Relaxed structures: MoO2

In MoO2, every Mo atom was replaced by Ti, V or W. Each began in the structure of MoO2, and the atoms and the lattice relaxed within its symmetry.

TiO2 (P42/mnm), held on the lattice of MoO2, relaxed in PBEsol (Quantum ESPRESSO):
{"group": "P4_2/mnm", "cell": {"a": 4.616, "c": 3.159}, "sites": [["O", "4g", 0.1937, 0.8063, 0], ["Ti", "2b", 0, 0, 0.5]]}
